Relaxed structures: V2AlC

A uniaxial stress strained V2AlC along [11-20]. Positive strain is tensile. Indices refer to the conventional cell of the ordered crystal (P63/mmc). The atoms and the rest of the lattice relaxed, so that the only stress is the imposed one.

V2AlC (P63/mmc), relaxed in rVV10 (Quantum ESPRESSO):
{"group": "P6_3/mmc", "cell": {"a": 2.912, "c": 13.166}, "sites": [["Al", "2c", "1/3", "2/3", 0.25], ["C", "2a", 0, 0, 0], ["V", "4f", "1/3", "2/3", 0.5861]]}

V2AlC (P63/mmc), -1.2% uniaxial strain along [11-20], relaxed in r2SCAN (VASP):
{"group": "Cmcm", "cell": {"a": 2.851, "b": 5.009, "c": 13.159}, "sites": [["Al", "4c", 0, 0.3365, 0.25], ["C", "4a", 0, 0, 0], ["V", "8f", 0, 0.3326, 0.5863]]}

V2AlC (P63/mmc), -1.2% uniaxial strain along [11-20], relaxed in PBEsol (VASP):
{"group": "Cmcm", "cell": {"a": 2.846, "b": 4.998, "c": 13.073}, "sites": [["Al", "4c", 0, 0.3363, 0.25], ["C", "4a", 0, 0, 0], ["V", "8f", 0, 0.3326, 0.5853]]}

V2AlC (P63/mmc), -1.2% uniaxial strain along [11-20], relaxed in LDA (CP2K):
{"group": "Cmcm", "cell": {"a": 2.824, "b": 4.959, "c": 12.924}, "sites": [["Al", "4c", 0, 0.3363, 0.25], ["C", "4a", 0, 0, 0], ["V", "8f", 0, 0.3326, 0.5859]]}

V2AlC (P63/mmc), +1.2% uniaxial strain along [11-20], relaxed in r2SCAN (VASP):
{"group": "Cmcm", "cell": {"a": 2.921, "b": 4.989, "c": 13.077}, "sites": [["Al", "4c", 0, 0.3303, 0.75], ["C", "4a", 0, 0, 0], ["V", "8f", 0, 0.334, 0.0858]]}

V2AlC (P63/mmc), +1.2% uniaxial strain along [11-20], relaxed in PBEsol (VASP):
{"group": "Cmcm", "cell": {"a": 2.916, "b": 4.982, "c": 12.987}, "sites": [["Al", "4c", 0, 0.3305, 0.75], ["C", "4a", 0, 0, 0], ["V", "8f", 0, 0.334, 0.0848]]}

V2AlC (P63/mmc), +1.2% uniaxial strain along [11-20], relaxed in LDA (CP2K):
{"group": "Cmcm", "cell": {"a": 2.892, "b": 4.942, "c": 12.837}, "sites": [["Al", "4c", 0, 0.3305, 0.75], ["C", "4a", 0, 0, 0], ["V", "8f", 0, 0.334, 0.0854]]}

V2AlC (P63/mmc), +2.4% uniaxial strain along [11-20], relaxed in r2SCAN (VASP):
{"group": "Cmcm", "cell": {"a": 2.955, "b": 4.978, "c": 13.037}, "sites": [["Al", "4c", 0, 0.3271, 0.75], ["C", "4a", 0, 0, 0], ["V", "8f", 0, 0.3345, 0.0857]]}

V2AlC (P63/mmc), +2.4% uniaxial strain along [11-20], relaxed in PBEsol (VASP):
{"group": "Cmcm", "cell": {"a": 2.95, "b": 4.974, "c": 12.944}, "sites": [["Al", "4c", 0, 0.3276, 0.75], ["C", "4a", 0, 0, 0], ["V", "8f", 0, 0.3346, 0.0847]]}

V2AlC (P63/mmc), +2.4% uniaxial strain along [11-20], relaxed in rVV10 (Quantum ESPRESSO):
{"group": "Cmcm", "cell": {"a": 2.982, "b": 5.027, "c": 13.083}, "sites": [["Al", "4c", 0, 0.3275, 0.75], ["C", "4a", 0, 0, 0], ["V", "8f", 0, 0.3347, 0.0857]]}

V2AlC (P63/mmc), +2.4% uniaxial strain along [11-20], relaxed in LDA (CP2K):
{"group": "Cmcm", "cell": {"a": 2.927, "b": 4.934, "c": 12.794}, "sites": [["Al", "4c", 0, 0.3277, 0.75], ["C", "4a", 0, 0, 0], ["V", "8f", 0, 0.3346, 0.0852]]}

V2AlC (P63/mmc), +2.4% uniaxial strain along [11-20], other dimensions held, relaxed in r2SCAN (VASP):
{"group": "Cmcm", "cell": {"a": 2.955, "b": 4.999, "c": 13.118}, "sites": [["Al", "4c", 0, 0.3282, 0.75], ["C", "4a", 0, 0, 0], ["V", "8f", 0, 0.3343, 0.0852]]}

V2AlC (P63/mmc), +2.4% uniaxial strain along [11-20], other dimensions held, relaxed in PBEsol (VASP):
{"group": "Cmcm", "cell": {"a": 2.95, "b": 4.99, "c": 13.03}, "sites": [["Al", "4c", 0, 0.3284, 0.75], ["C", "4a", 0, 0, 0], ["V", "8f", 0, 0.3344, 0.0843]]}

V2AlC (P63/mmc), +2.4% uniaxial strain along [11-20], other dimensions held, relaxed in LDA (CP2K):
{"group": "Cmcm", "cell": {"a": 2.927, "b": 4.95, "c": 12.881}, "sites": [["Al", "4c", 0, 0.3285, 0.75], ["C", "4a", 0, 0, 0], ["V", "8f", 0, 0.3345, 0.0848]]}
